Relaxed structures: YNiBC

In YNiBC, every Y atom was replaced by Li or Lu. Each began in the structure of YNiBC, and the atoms and the lattice relaxed within its symmetry.

YNiBC (P4/nmm), relaxed in PBEsol (our DFT code):
{"group": "P4/nmm", "origin": 2, "cell": {"a": 3.544, "c": 7.496}, "sites": [["B", "2c", 0.25, 0.25, 0.6446], ["C", "2c", 0.25, 0.25, 0.8441], ["Ni", "2b", 0.25, 0.75, 0.5], ["Y", "2c", 0.25, 0.25, 0.1662]]}

YNiBC (P4/nmm), relaxed in LDA (VASP):
{"group": "P4/nmm", "origin": 2, "cell": {"a": 3.521, "c": 7.426}, "sites": [["B", "2c", 0.25, 0.25, 0.6436], ["C", "2c", 0.25, 0.25, 0.8438], ["Ni", "2b", 0.25, 0.75, 0.5], ["Y", "2c", 0.25, 0.25, 0.1668]]}

YNiBC (P4/nmm), relaxed in r2SCAN (our DFT code):
{"group": "P4/nmm", "origin": 2, "cell": {"a": 3.573, "c": 7.545}, "sites": [["B", "2c", 0.25, 0.25, 0.6442], ["C", "2c", 0.25, 0.25, 0.842], ["Ni", "2b", 0.25, 0.75, 0.5], ["Y", "2c", 0.25, 0.25, 0.1657]]}

YNiBC (P4/nmm), relaxed in PBE (CP2K):
{"group": "P4/nmm", "origin": 2, "cell": {"a": 3.585, "c": 7.566}, "sites": [["B", "2c", 0.25, 0.25, 0.6467], ["C", "2c", 0.25, 0.25, 0.844], ["Ni", "2b", 0.25, 0.75, 0.5], ["Y", "2c", 0.25, 0.25, 0.1654]]}

LiNiBC (P4/nmm), unstable to distortion according to a learned potential, relaxed in LDA (VASP):
{"group": "P4/nmm", "origin": 2, "cell": {"a": 3.324, "c": 7.552}, "sites": [["B", "2c", 0.25, 0.25, 0.6439], ["C", "2c", 0.25, 0.25, 0.8359], ["Li", "2c", 0.25, 0.25, 0.1143], ["Ni", "2b", 0.25, 0.75, 0.5]]}

LiNiBC (P4/nmm), unstable to distortion according to a learned potential, relaxed in r2SCAN (our DFT code):
{"group": "P4/nmm", "origin": 2, "cell": {"a": 3.397, "c": 7.58}, "sites": [["B", "2c", 0.25, 0.25, 0.6412], ["C", "2c", 0.25, 0.25, 0.8322], ["Li", "2c", 0.25, 0.25, 0.1145], ["Ni", "2b", 0.25, 0.75, 0.5]]}

LuNiBC (P4/nmm), relaxed in PBEsol (our DFT code):
{"group": "P4/nmm", "origin": 2, "cell": {"a": 3.452, "c": 7.465}, "sites": [["B", "2c", 0.25, 0.25, 0.6504], ["C", "2c", 0.25, 0.25, 0.8508], ["Lu", "2c", 0.25, 0.25, 0.1614], ["Ni", "2b", 0.25, 0.75, 0.5]]}

LuNiBC (P4/nmm), relaxed in LDA (VASP):
{"group": "P4/nmm", "origin": 2, "cell": {"a": 3.429, "c": 7.399}, "sites": [["B", "2c", 0.25, 0.25, 0.6497], ["C", "2c", 0.25, 0.25, 0.8506], ["Lu", "2c", 0.25, 0.25, 0.162], ["Ni", "2b", 0.25, 0.75, 0.5]]}

LuNiBC (P4/nmm), relaxed in r2SCAN (our DFT code):
{"group": "P4/nmm", "origin": 2, "cell": {"a": 3.477, "c": 7.51}, "sites": [["B", "2c", 0.25, 0.25, 0.6501], ["C", "2c", 0.25, 0.25, 0.8488], ["Lu", "2c", 0.25, 0.25, 0.1606], ["Ni", "2b", 0.25, 0.75, 0.5]]}

LuNiBC (P4/nmm), relaxed in PBE (CP2K):
{"group": "P4/nmm", "origin": 2, "cell": {"a": 3.499, "c": 7.538}, "sites": [["B", "2c", 0.25, 0.25, 0.6519], ["C", "2c", 0.25, 0.25, 0.8499], ["Lu", "2c", 0.25, 0.25, 0.1616], ["Ni", "2b", 0.25, 0.75, 0.5]]}

LiNiBC (P4/nmm), held on the lattice of YNiBC, relaxed in PBEsol (our DFT code):
{"group": "P4/nmm", "origin": 2, "cell": {"a": 3.544, "c": 7.496}, "sites": [["B", "2c", 0.25, 0.25, 0.6306], ["C", "2c", 0.25, 0.25, 0.825], ["Li", "2c", 0.25, 0.25, 0.1163], ["Ni", "2b", 0.25, 0.75, 0.5]]}

LiNiBC (P4/nmm), held on the lattice of YNiBC, relaxed in LDA (VASP):
{"group": "P4/nmm", "origin": 2, "cell": {"a": 3.521, "c": 7.426}, "sites": [["B", "2c", 0.25, 0.25, 0.6303], ["C", "2c", 0.25, 0.25, 0.8254], ["Li", "2c", 0.25, 0.25, 0.116], ["Ni", "2b", 0.25, 0.75, 0.5]]}

LiNiBC (P4/nmm), held on the lattice of YNiBC, relaxed in r2SCAN (our DFT code):
{"group": "P4/nmm", "origin": 2, "cell": {"a": 3.573, "c": 7.545}, "sites": [["B", "2c", 0.25, 0.25, 0.6296], ["C", "2c", 0.25, 0.25, 0.8214], ["Li", "2c", 0.25, 0.25, 0.1139], ["Ni", "2b", 0.25, 0.75, 0.5]]}
